Crystal record: Ag6P2TeS7 (Pm)

This crystal was modelled from Ag3PS4 (Pmn21) by replacing 12.5% of the S by Te in an ordered pattern.

VASP relaxed the cell in r2SCAN, with PBE PAW potentials (P, S, Ag, Te), a 450 eV cutoff, Gaussian smearing of 0.02 eV. That geometry also served for the hybrid M06-SX (VASP).

Computing times, on virtual CPUs of a shared AMD EPYC server
Method | k-points | One run
r2SCAN (VASP) | 3×4×4 | 3.7 min on 12 CPUs
SCAN+rVV10 (VASP) | 3×4×4 | 6.1 min on 4 CPUs
M06-SX (VASP) | 2×2×2 | 2.8 min on 16 CPUs
One run is the wall time to compute the 16-atom cell from scratch, at fixed geometry with those k-points, plus any analysis of its bands, orbitals and charges, which differs between methods.

Spin-orbit coupling is left out of the properties listed below, though the crystal holds Te. The formation energy's elemental references include orthorhombic P and the S8 molecule. M06-SX is a screened hybrid meta-GGA of the Minnesota family, meant for both molecules and solids.

Property | r2SCAN | M06-SX
Band gap (eV) | 1.19 | 1.98
Formation energy (eV/atom) | −0.227 | n/a
Volume per atom (Å³) | 22.18 | n/a
Harmonic-mean electron mass (m_e) | 0.252 | n/a

In r2SCAN the gap is nearly direct; the valence edge is mainly S p, Ag d and Te p; the conduction edge is mainly Ag s and S s. PBEsol in the program ABINIT disagrees on the band gap, giving 0.66 eV. The hybrid HSE06 in the program VASP has no result, as it relaxes the crystal to another structure.

At 0 K, the machine-learned potential PET-OMat-S finds no imaginary vibration in a supercell of 32 atoms. Its r2SCAN energy of mixing from Ag3PS4 and Ag3PTe4 in the Pmn21 structure is +17 meV/atom.

The crystal is monoclinic (Pm). Its primitive cell in POSCAR format:
Ag6P2TeS7
1.0
7.6681 0 0
0 7.1224 0.0489
0 0.0464 6.4987
P Te S Ag
2 1 7 6
Direct
0 0.219 0.5364
0.5 0.8012 0.0374
0 0.9168 0.3583
0.5 0.0608 0.8909
0 0.2011 0.8507
0.5 0.8185 0.3501
0.2222 0.3577 0.4362
0.2844 0.648 0.946
0.7778 0.3577 0.4362
0.7156 0.648 0.946
0 0.8415 0.9126
0.5 0.1574 0.4711
0.2266 0.6978 0.5704
0.2914 0.2884 0.0581
0.7734 0.6978 0.5704
0.7086 0.2884 0.0581